Rb3InH6 (Fm-3m)

This crystal was modelled from Rb3RhH6 (Fm-3m) by replacing Rh by In.

Our DFT code relaxed the cell in r2SCAN, with our DFT code's soft PAW datasets, plane waves to 500 eV, Gaussian smearing of 0.02 eV. That geometry also served for the hybrid HSE06 (our DFT code). A copy was also relaxed with PBEsol (our DFT code).

Computing times, on virtual CPUs of a shared Intel Xeon server
Method | k-points | One run
r2SCAN (our DFT code) | 5×5×5 | 42 s on 1 CPU
PBEsol (our DFT code) | 5×5×5 | 23 s on 1 CPU
r2SCAN+SOC (VASP) | 5×5×5 | not given
TASK (VASP) | 5×5×5 | not given
HSE06 (our DFT code) | 3×3×3 | 41 s on 1 CPU
DSH (VASP) | 3×3×3 | not given
One run is the wall time to compute the 10-atom cell from scratch, at fixed geometry with those k-points, plus any analysis of its bands, orbitals and charges, which differs between methods. One run of DSH (VASP) leaves out the run for its permittivity.

A machine-learned potential finds that this structure, once disturbed, distorts and gains at least 7 meV per atom.

The crystal is cubic (Fm-3m). Its primitive cell in JSON:
{"lattice_angstrom": [[0.0, 4.5928, 4.5928], [4.5928, 0.0, 4.5928], [4.5928, 4.5928, 0.0]], "species": ["H", "H", "H", "H", "H", "H", "Rb", "Rb", "Rb", "In"], "fractional": [[0.7125, 0.2875, 0.2875], [0.2875, 0.7125, 0.7125], [0.2875, 0.7125, 0.2875], [0.7125, 0.2875, 0.7125], [0.2875, 0.2875, 0.7125], [0.7125, 0.7125, 0.2875], [0.0, 0.0, 0.0], [0.25, 0.25, 0.25], [0.75, 0.75, 0.75], [0.5, 0.5, 0.5]]}

At 0 K, r2SCAN finds it unstable, with imaginary vibration at the zone centre (down to 252i cm⁻¹).

Band gap (eV): r2SCAN gives 2.29, HSE06 gives 2.79, PBEsol gives 1.63
Formation energy (eV/atom): r2SCAN gives −0.148, PBEsol gives −0.085
Volume per atom (Å³): r2SCAN gives 19.38, PBEsol gives 18.80
Mean static permittivity: r2SCAN gives 14.9, PBEsol gives 20.6

In r2SCAN the gap is indirect; the valence edge is mainly H s; the conduction edge is mainly Rb s and In s. The hybrid DSH in the program VASP disagrees on the band gap, giving 4.39 eV. TASK in the program VASP disagrees on the band gap, giving 3.80 eV.